Relaxed structures: C30H32N2O2

Hydrostatic pressure was applied to C30H32N2O2. The atoms and the lattice relaxed at each pressure.

C30H32N2O2 (P-1), relaxed in r2SCAN+D3(BJ) (our DFT code) (doubtful: two programs disagree under rVV10):
{"group": "P-1", "cell": {"a": 7.383, "b": 8.137, "c": 9.87, "alpha": 78.66, "beta": 73.43, "gamma": 83.15}, "sites": [["C", "2i", 0.0004, 0.6963, 0.9281], ["C", "2i", 0.0073, 0.6433, 0.8024], ["C", "2i", 0.0282, 0.1805, 0.8164], ["C", "2i", 0.097, 0.4459, 0.3716], ["C", "2i", 0.1028, 0.5469, 0.5797], ["C", "2i", 0.1549, 0.3897, 0.2324], ["C", "2i", 0.1772, 0.6055, 0.6862], ["C", "2i", 0.1779, 0.2851, 0.971], ["C", "2i", 0.2032, 0.4927, 0.4525], ["C", "2i", 0.2823, 0.9989, 0.454], ["C", "2i", 0.31, 0.9552, 0.3061], ["C", "2i", 0.3303, 0.3695, 0.1358], ["C", "2i", 0.3403, 0.3187, 0.0072], ["C", "2i", 0.3745, 0.2147, 0.7413], ["C", "2i", 0.4832, 0.0492, 0.7829], ["H", "2i", 0.0163, 0.9366, 0.1112], ["H", "2i", 0.0658, 0.157, 0.7068], ["H", "2i", 0.0925, 0.7268, 0.1711], ["H", "2i", 0.1304, 0.7181, 0.9496], ["H", "2i", 0.1343, 0.9956, 0.5164], ["H", "2i", 0.2252, 0.0464, 0.2486], ["H", "2i", 0.2556, 0.8324, 0.3175], ["H", "2i", 0.3261, 0.1254, 0.4435], ["H", "2i", 0.3521, 0.2221, 0.6358], ["H", "2i", 0.3567, 0.4852, 0.4197], ["H", "2i", 0.3648, 0.9115, 0.5157], ["H", "2i", 0.4134, 0.9429, 0.7718], ["H", "2i", 0.4584, 0.3201, 0.7323], ["H", "2i", 0.4593, 0.3902, 0.1599], ["H", "2i", 0.4776, 0.0346, 0.8964], ["H", "2i", 0.4786, 0.3035, 0.9338], ["N", "2i", 0.1904, 0.2421, 0.8407], ["O", "2i", 0.3423, 0.6211, 0.6786]]}

C30H32N2O2 (P-1), relaxed in rVV10 (our DFT code) (doubtful: two programs disagree under rVV10):
{"group": "P-1", "cell": {"a": 7.363, "b": 8.13, "c": 9.912, "alpha": 78.55, "beta": 73.57, "gamma": 83.45}, "sites": [["C", "2i", 0.0016, 0.6983, 0.9278], ["C", "2i", 0.009, 0.6445, 0.8021], ["C", "2i", 0.0256, 0.177, 0.8168], ["C", "2i", 0.0973, 0.4457, 0.3716], ["C", "2i", 0.1041, 0.5476, 0.5798], ["C", "2i", 0.1551, 0.3894, 0.2325], ["C", "2i", 0.1779, 0.2835, 0.9714], ["C", "2i", 0.1794, 0.6063, 0.6863], ["C", "2i", 0.2045, 0.493, 0.4526], ["C", "2i", 0.2806, 0.9983, 0.458], ["C", "2i", 0.3063, 0.9557, 0.3097], ["C", "2i", 0.3317, 0.3697, 0.1359], ["C", "2i", 0.3419, 0.3181, 0.0073], ["C", "2i", 0.3753, 0.2131, 0.7408], ["C", "2i", 0.4864, 0.0473, 0.7818], ["H", "2i", 0.0195, 0.9415, 0.1107], ["H", "2i", 0.0632, 0.1538, 0.707], ["H", "2i", 0.0958, 0.7297, 0.1703], ["H", "2i", 0.1312, 0.995, 0.5205], ["H", "2i", 0.133, 0.7211, 0.949], ["H", "2i", 0.2202, 0.0476, 0.2526], ["H", "2i", 0.2509, 0.8319, 0.3212], ["H", "2i", 0.3258, 0.1256, 0.448], ["H", "2i", 0.3515, 0.2206, 0.6353], ["H", "2i", 0.3593, 0.4853, 0.4199], ["H", "2i", 0.3632, 0.9095, 0.5199], ["H", "2i", 0.4154, 0.9397, 0.7719], ["H", "2i", 0.4597, 0.3201, 0.7313], ["H", "2i", 0.4619, 0.3909, 0.1601], ["H", "2i", 0.4813, 0.3036, 0.9337], ["H", "2i", 0.4835, 0.0326, 0.8952], ["N", "2i", 0.1897, 0.2393, 0.8411], ["O", "2i", 0.3471, 0.6227, 0.6789]]}

C30H32N2O2 (P-1), at 1 GPa, relaxed in r2SCAN+D3(BJ) (our DFT code) (doubtful: two programs disagree under rVV10):
{"group": "P-1", "cell": {"a": 7.257, "b": 7.96, "c": 9.699, "alpha": 76.59, "beta": 72.7, "gamma": 84.52}, "sites": [["C", "2i", 0.0094, 0.7009, 0.9272], ["C", "2i", 0.0124, 0.1756, 0.8173], ["C", "2i", 0.0141, 0.6476, 0.8011], ["C", "2i", 0.0965, 0.4435, 0.3712], ["C", "2i", 0.1069, 0.5484, 0.578], ["C", "2i", 0.1533, 0.3863, 0.231], ["C", "2i", 0.1713, 0.2813, 0.9688], ["C", "2i", 0.1854, 0.6077, 0.6833], ["C", "2i", 0.2066, 0.4911, 0.4507], ["C", "2i", 0.2833, 0.0073, 0.4542], ["C", "2i", 0.3152, 0.9569, 0.3069], ["C", "2i", 0.3313, 0.367, 0.1312], ["C", "2i", 0.3391, 0.3157, 0.0018], ["C", "2i", 0.3672, 0.2103, 0.7361], ["C", "2i", 0.4731, 0.0419, 0.7842], ["H", "2i", 0.0391, 0.9446, 0.1039], ["H", "2i", 0.0498, 0.1515, 0.7065], ["H", "2i", 0.1062, 0.7286, 0.1725], ["H", "2i", 0.131, 0.0028, 0.5169], ["H", "2i", 0.1433, 0.7226, 0.9469], ["H", "2i", 0.2306, 0.0445, 0.2434], ["H", "2i", 0.261, 0.8277, 0.3257], ["H", "2i", 0.3305, 0.1387, 0.4357], ["H", "2i", 0.3448, 0.2173, 0.6289], ["H", "2i", 0.3627, 0.9217, 0.5227], ["H", "2i", 0.3628, 0.4817, 0.4171], ["H", "2i", 0.4014, 0.9318, 0.7748], ["H", "2i", 0.4565, 0.3193, 0.7217], ["H", "2i", 0.4632, 0.0254, 0.9011], ["H", "2i", 0.4638, 0.3879, 0.1536], ["H", "2i", 0.4794, 0.3008, 0.9258], ["N", "2i", 0.1809, 0.2376, 0.838], ["O", "2i", 0.3546, 0.6242, 0.6739]]}

C30H32N2O2 (P-1), at 1 GPa, relaxed in rVV10 (our DFT code) (doubtful: two programs disagree under rVV10):
{"group": "P-1", "cell": {"a": 7.258, "b": 7.983, "c": 9.753, "alpha": 76.64, "beta": 72.89, "gamma": 84.95}, "sites": [["C", "2i", 0.0103, 0.1731, 0.8176], ["C", "2i", 0.0106, 0.7022, 0.9267], ["C", "2i", 0.0152, 0.6483, 0.8008], ["C", "2i", 0.0968, 0.4435, 0.3714], ["C", "2i", 0.1078, 0.5487, 0.5784], ["C", "2i", 0.1534, 0.3863, 0.2315], ["C", "2i", 0.171, 0.2801, 0.9696], ["C", "2i", 0.1865, 0.6089, 0.6834], ["C", "2i", 0.2076, 0.4916, 0.4511], ["C", "2i", 0.2815, 0.0074, 0.457], ["C", "2i", 0.3129, 0.9572, 0.3094], ["C", "2i", 0.332, 0.3673, 0.132], ["C", "2i", 0.3398, 0.3156, 0.0028], ["C", "2i", 0.368, 0.2097, 0.7359], ["C", "2i", 0.4747, 0.0409, 0.783], ["H", "2i", 0.042, 0.9478, 0.1038], ["H", "2i", 0.0478, 0.149, 0.7067], ["H", "2i", 0.1086, 0.7309, 0.1722], ["H", "2i", 0.1282, 0.0025, 0.5195], ["H", "2i", 0.1454, 0.7251, 0.9464], ["H", "2i", 0.2276, 0.045, 0.2462], ["H", "2i", 0.2574, 0.8273, 0.3286], ["H", "2i", 0.3296, 0.1395, 0.4389], ["H", "2i", 0.3447, 0.217, 0.6286], ["H", "2i", 0.361, 0.9213, 0.5258], ["H", "2i", 0.3646, 0.4822, 0.4177], ["H", "2i", 0.4013, 0.93, 0.7747], ["H", "2i", 0.458, 0.3196, 0.7217], ["H", "2i", 0.4654, 0.3886, 0.1549], ["H", "2i", 0.4674, 0.0243, 0.8997], ["H", "2i", 0.4808, 0.3011, 0.9269], ["N", "2i", 0.1804, 0.2358, 0.8387], ["O", "2i", 0.3578, 0.6261, 0.6745]]}

C30H32N2O2 (P-1), at 1 GPa, relaxed in HSE06+D3(BJ) (our DFT code):
{"group": "P-1", "cell": {"a": 7.248, "b": 8.04, "c": 9.725, "alpha": 77.36, "beta": 72.72, "gamma": 84.64}, "sites": [["C", "2i", 0.0084, 0.7022, 0.926], ["C", "2i", 0.0132, 0.6476, 0.8009], ["C", "2i", 0.0136, 0.1748, 0.8195], ["C", "2i", 0.0965, 0.4445, 0.3711], ["C", "2i", 0.1062, 0.5483, 0.5778], ["C", "2i", 0.1534, 0.387, 0.2312], ["C", "2i", 0.1721, 0.2798, 0.9704], ["C", "2i", 0.1846, 0.6086, 0.6829], ["C", "2i", 0.2063, 0.4925, 0.4504], ["C", "2i", 0.2825, 0.0074, 0.4539], ["C", "2i", 0.3141, 0.958, 0.3067], ["C", "2i", 0.331, 0.3672, 0.1319], ["C", "2i", 0.3391, 0.3147, 0.0036], ["C", "2i", 0.3679, 0.2075, 0.7392], ["C", "2i", 0.4751, 0.0423, 0.7845], ["H", "2i", 0.0395, 0.9434, 0.1036], ["H", "2i", 0.0505, 0.1506, 0.7089], ["H", "2i", 0.1042, 0.7295, 0.1698], ["H", "2i", 0.1302, 0.0033, 0.5164], ["H", "2i", 0.1422, 0.7253, 0.9453], ["H", "2i", 0.2297, 0.0452, 0.2445], ["H", "2i", 0.2583, 0.8311, 0.3242], ["H", "2i", 0.3295, 0.1369, 0.4375], ["H", "2i", 0.3453, 0.2143, 0.6324], ["H", "2i", 0.3621, 0.9228, 0.5214], ["H", "2i", 0.3626, 0.4841, 0.4163], ["H", "2i", 0.4026, 0.9333, 0.7758], ["H", "2i", 0.4571, 0.3154, 0.7251], ["H", "2i", 0.4637, 0.3893, 0.1538], ["H", "2i", 0.4671, 0.0269, 0.9004], ["H", "2i", 0.4794, 0.2995, 0.9278], ["N", "2i", 0.1822, 0.2342, 0.8409], ["O", "2i", 0.3529, 0.6248, 0.6736]]}

C30H32N2O2 (P-1), at 2 GPa, relaxed in r2SCAN+D3(BJ) (our DFT code) (doubtful: two programs disagree under rVV10):
{"group": "P-1", "cell": {"a": 7.157, "b": 7.908, "c": 9.578, "alpha": 75.06, "beta": 72.39, "gamma": 84.45}, "sites": [["C", "2i", 0.0067, 0.1738, 0.8178], ["C", "2i", 0.0122, 0.7033, 0.9266], ["C", "2i", 0.0155, 0.6497, 0.8005], ["C", "2i", 0.0979, 0.4421, 0.3709], ["C", "2i", 0.1084, 0.549, 0.5773], ["C", "2i", 0.1549, 0.3848, 0.23], ["C", "2i", 0.1708, 0.2793, 0.9673], ["C", "2i", 0.1884, 0.6092, 0.6818], ["C", "2i", 0.2096, 0.4905, 0.4498], ["C", "2i", 0.2804, 0.012, 0.4578], ["C", "2i", 0.3117, 0.9585, 0.3111], ["C", "2i", 0.3349, 0.3655, 0.1283], ["C", "2i", 0.3418, 0.3139, 0.9986], ["C", "2i", 0.3672, 0.209, 0.7321], ["C", "2i", 0.4738, 0.0386, 0.7831], ["H", "2i", 0.0441, 0.151, 0.7057], ["H", "2i", 0.0474, 0.9482, 0.1002], ["H", "2i", 0.1124, 0.7287, 0.1726], ["H", "2i", 0.1259, 0.0088, 0.5224], ["H", "2i", 0.1486, 0.7254, 0.9451], ["H", "2i", 0.2248, 0.0451, 0.2454], ["H", "2i", 0.257, 0.8268, 0.3353], ["H", "2i", 0.3306, 0.145, 0.4337], ["H", "2i", 0.3441, 0.2171, 0.6235], ["H", "2i", 0.3601, 0.9261, 0.5295], ["H", "2i", 0.3678, 0.4804, 0.4159], ["H", "2i", 0.3999, 0.9273, 0.7765], ["H", "2i", 0.4587, 0.3191, 0.715], ["H", "2i", 0.4647, 0.0208, 0.9018], ["H", "2i", 0.4698, 0.3865, 0.1498], ["H", "2i", 0.4838, 0.2992, 0.9209], ["N", "2i", 0.1788, 0.236, 0.836], ["O", "2i", 0.3605, 0.6256, 0.6717]]}

C30H32N2O2 (P-1), at 2 GPa, relaxed in rVV10 (our DFT code) (doubtful: two programs disagree under rVV10):
{"group": "P-1", "cell": {"a": 7.155, "b": 7.957, "c": 9.637, "alpha": 75.02, "beta": 72.46, "gamma": 84.92}, "sites": [["C", "2i", 0.0051, 0.1725, 0.8184], ["C", "2i", 0.0128, 0.7049, 0.9254], ["C", "2i", 0.016, 0.6503, 0.7999], ["C", "2i", 0.0984, 0.4424, 0.3711], ["C", "2i", 0.1093, 0.5494, 0.5776], ["C", "2i", 0.1557, 0.3846, 0.2307], ["C", "2i", 0.1713, 0.2777, 0.9689], ["C", "2i", 0.1894, 0.6102, 0.6817], ["C", "2i", 0.2108, 0.4911, 0.4502], ["C", "2i", 0.2788, 0.0122, 0.4619], ["C", "2i", 0.3082, 0.9589, 0.3152], ["C", "2i", 0.3368, 0.3653, 0.1295], ["C", "2i", 0.3436, 0.3129, 0.0002], ["C", "2i", 0.3694, 0.2085, 0.7324], ["C", "2i", 0.4769, 0.038, 0.7816], ["H", "2i", 0.0425, 0.1502, 0.706], ["H", "2i", 0.0504, 0.9499, 0.0997], ["H", "2i", 0.1139, 0.7298, 0.1721], ["H", "2i", 0.1231, 0.0086, 0.5267], ["H", "2i", 0.1503, 0.728, 0.9436], ["H", "2i", 0.2204, 0.0455, 0.25], ["H", "2i", 0.2518, 0.8269, 0.3401], ["H", "2i", 0.3302, 0.1455, 0.4377], ["H", "2i", 0.3455, 0.2179, 0.6237], ["H", "2i", 0.3587, 0.926, 0.5336], ["H", "2i", 0.37, 0.4808, "5/12"], ["H", "2i", 0.4006, 0.9263, 0.7765], ["H", "2i", 0.4617, 0.319, 0.7161], ["H", "2i", 0.4711, 0.0199, 0.9], ["H", "2i", 0.4726, 0.3864, 0.1513], ["H", "2i", 0.4865, 0.2981, 0.9229], ["N", "2i", 0.1795, 0.2334, 0.8376], ["O", "2i", 0.3635, 0.6278, 0.6719]]}

C30H32N2O2 (P-1), at 3 GPa, relaxed in r2SCAN+D3(BJ) (our DFT code) (doubtful: two programs disagree under rVV10):
{"group": "P-1", "cell": {"a": 7.093, "b": 7.854, "c": 9.483, "alpha": 74.05, "beta": 72.24, "gamma": 84.83}, "sites": [["C", "2i", 0.0009, 0.1725, 0.8168], ["C", "2i", 0.0159, 0.7054, 0.9263], ["C", "2i", 0.0177, 0.6517, 0.8], ["C", "2i", 0.098, 0.441, 0.3709], ["C", "2i", 0.11, 0.55, 0.5768], ["C", "2i", 0.1551, 0.3829, 0.2297], ["C", "2i", 0.1685, 0.2775, 0.9663], ["C", "2i", 0.1913, 0.6109, 0.6809], ["C", "2i", 0.211, 0.4907, 0.4492], ["C", "2i", 0.2791, 0.0135, 0.4598], ["C", "2i", 0.3121, 0.9592, 0.3123], ["C", "2i", 0.3362, 0.3637, 0.1268], ["C", "2i", 0.3419, 0.3127, 0.9963], ["C", "2i", 0.3656, 0.2077, 0.7293], ["C", "2i", 0.4709, 0.0352, 0.7832], ["H", "2i", 0.0378, 0.1521, 0.7029], ["H", "2i", 0.0534, 0.9524, 0.0995], ["H", "2i", 0.1187, 0.73, 0.1728], ["H", "2i", 0.1232, 0.0066, 0.526], ["H", "2i", 0.1539, 0.7274, 0.9446], ["H", "2i", 0.2248, 0.045, 0.2443], ["H", "2i", 0.258, 0.825, 0.3386], ["H", "2i", 0.3278, 0.1493, 0.4331], ["H", "2i", 0.3428, 0.2164, 0.6193], ["H", "2i", 0.3608, 0.9292, 0.533], ["H", "2i", 0.3704, 0.4799, 0.4151], ["H", "2i", 0.3966, 0.923, 0.7761], ["H", "2i", 0.4595, 0.3187, 0.7107], ["H", "2i", 0.4595, 0.0156, 0.904], ["H", "2i", 0.4725, 0.3847, 0.1481], ["H", "2i", 0.4849, 0.298, 0.9174], ["N", "2i", 0.1756, 0.2347, 0.8341], ["O", "2i", 0.3647, 0.6275, 0.6713]]}

C30H32N2O2 (P-1), at 3 GPa, relaxed in rVV10 (VASP) (doubtful: two programs disagree under rVV10):
{"group": "P-1", "cell": {"a": 7.088, "b": 7.861, "c": 9.535, "alpha": 73.99, "beta": 72.35, "gamma": 85.29}, "sites": [["C", "2i", 0.0011, 0.8293, 0.1828], ["C", "2i", 0.0165, 0.7065, 0.9261], ["C", "2i", 0.0183, 0.6522, 0.8], ["C", "2i", 0.0988, 0.4411, 0.3709], ["C", "2i", 0.1108, 0.5504, 0.5772], ["C", "2i", 0.1559, 0.3832, 0.2299], ["C", "2i", 0.1689, 0.2765, 0.9669], ["C", "2i", 0.1921, 0.6113, 0.6814], ["C", "2i", 0.2124, 0.4909, 0.4498], ["C", "2i", 0.2775, 0.0136, 0.4628], ["C", "2i", 0.31, 0.9597, 0.3152], ["C", "2i", 0.3381, 0.3642, 0.1273], ["C", "2i", 0.3437, 0.3121, 0.9972], ["C", "2i", 0.3665, 0.2073, 0.7291], ["C", "2i", 0.4721, 0.0338, 0.7817], ["H", "2i", 0.0358, 0.1507, 0.7032], ["H", "2i", 0.0569, 0.955, 0.099], ["H", "2i", 0.1203, 0.006, 0.5289], ["H", "2i", 0.1211, 0.7314, 0.1724], ["H", "2i", 0.1556, 0.7294, 0.9441], ["H", "2i", 0.2216, 0.0459, 0.2479], ["H", "2i", 0.2545, 0.8247, 0.342], ["H", "2i", 0.3271, 0.1504, 0.4363], ["H", "2i", 0.3432, 0.2174, 0.6189], ["H", "2i", 0.3588, 0.9284, 0.5362], ["H", "2i", 0.3727, 0.48, 0.4162], ["H", "2i", 0.3955, 0.9207, 0.7759], ["H", "2i", 0.4616, 0.3192, 0.7112], ["H", "2i", 0.4636, 0.0134, 0.9024], ["H", "2i", 0.4754, 0.3849, 0.1491], ["H", "2i", 0.4876, 0.2974, 0.9186], ["N", "2i", 0.1757, 0.2329, 0.835], ["O", "2i", 0.3688, 0.6291, 0.6717]]}

C30H32N2O2 (P-1), at 4 GPa, relaxed in r2SCAN+D3(BJ) (our DFT code) (doubtful: two programs disagree under rVV10):
{"group": "P-1", "cell": {"a": 7.047, "b": 7.843, "c": 9.379, "alpha": 72.88, "beta": 71.97, "gamma": 84.79}, "sites": [["C", "2i", 0.0044, 0.8279, 0.1827], ["C", "2i", 0.0177, 0.7076, 0.9258], ["C", "2i", 0.0189, 0.6537, 0.7994], ["C", "2i", 0.0982, 0.4401, 0.3708], ["C", "2i", 0.1114, 0.551, 0.5759], ["C", "2i", 0.1553, 0.3818, 0.2289], ["C", "2i", 0.1677, 0.2766, 0.9648], ["C", "2i", 0.1931, 0.6125, 0.6794], ["C", "2i", 0.2126, 0.4911, 0.4479], ["C", "2i", 0.2777, 0.0165, 0.4609], ["C", "2i", 0.3123, 0.9601, 0.3135], ["C", "2i", 0.3376, 0.3636, 0.1242], ["C", "2i", 0.3428, 0.3124, 0.9934], ["C", "2i", 0.3635, 0.2062, 0.7256], ["C", "2i", 0.4686, 0.0329, 0.7831], ["H", "2i", 0.0322, 0.1523, 0.7024], ["H", "2i", 0.0608, 0.9534, 0.0956], ["H", "2i", 0.1202, 0.0106, 0.5276], ["H", "2i", 0.1239, 0.7294, 0.1732], ["H", "2i", 0.1572, 0.7298, 0.9428], ["H", "2i", 0.224, 0.0448, 0.2435], ["H", "2i", 0.2584, 0.8243, 0.3438], ["H", "2i", 0.3283, 0.1532, 0.4296], ["H", "2i", 0.34, 0.214, 0.6149], ["H", "2i", 0.3583, 0.9323, 0.5371], ["H", "2i", 0.3731, 0.4803, 0.4132], ["H", "2i", 0.394, 0.9196, 0.778], ["H", "2i", 0.4566, 0.0129, 0.9058], ["H", "2i", 0.4587, 0.3186, 0.7035], ["H", "2i", 0.4753, 0.3848, 0.1444], ["H", "2i", 0.4864, 0.2985, 0.9124], ["N", "2i", 0.1732, 0.2334, 0.8325], ["O", "2i", 0.3681, 0.6289, 0.6691]]}

C30H32N2O2 (P-1), at 4 GPa, relaxed in rVV10 (VASP) (doubtful: two programs disagree under rVV10):
{"group": "P-1", "cell": {"a": 7.041, "b": 7.927, "c": 9.388, "alpha": 72.19, "beta": 71.87, "gamma": 84.97}, "sites": [["C", "2i", 0.0094, 0.8294, 0.1805], ["C", "2i", 0.0196, 0.7096, 0.9239], ["C", "2i", 0.0197, 0.6547, 0.7982], ["C", "2i", 0.0994, 0.4401, 0.3705], ["C", "2i", 0.112, 0.5517, 0.5754], ["C", "2i", 0.1565, 0.3816, 0.229], ["C", "2i", 0.1667, 0.2744, 0.9659], ["C", "2i", 0.1942, 0.6135, 0.6783], ["C", "2i", 0.2141, 0.4915, 0.4476], ["C", "2i", 0.2767, 0.0185, 0.4634], ["C", "2i", 0.3105, 0.9604, 0.3169], ["C", "2i", 0.3397, 0.363, 0.1234], ["C", "2i", 0.3441, 0.3112, 0.9928], ["C", "2i", 0.3625, 0.2044, 0.725], ["C", "2i", 0.4694, 0.0321, 0.783], ["H", "2i", 0.0266, 0.1493, 0.7047], ["H", "2i", 0.0699, 0.9537, 0.0905], ["H", "2i", 0.1173, 0.0152, 0.5292], ["H", "2i", 0.1273, 0.7291, 0.1731], ["H", "2i", 0.1606, 0.733, 0.9397], ["H", "2i", 0.2215, 0.0439, 0.2457], ["H", "2i", 0.255, 0.8245, 0.3502], ["H", "2i", 0.3312, 0.1546, 0.4296], ["H", "2i", 0.3368, 0.2123, 0.6144], ["H", "2i", 0.3544, 0.9337, 0.5429], ["H", "2i", 0.3756, 0.4807, 0.4125], ["H", "2i", 0.3925, 0.9181, 0.7812], ["H", "2i", 0.4591, 0.3174, 0.7002], ["H", "2i", 0.4602, 0.0123, 0.9062], ["H", "2i", 0.4786, 0.3844, 0.1433], ["H", "2i", 0.4887, 0.2978, 0.9112], ["N", "2i", 0.1713, 0.2297, 0.8342], ["O", "2i", 0.3723, 0.6305, 0.6677]]}
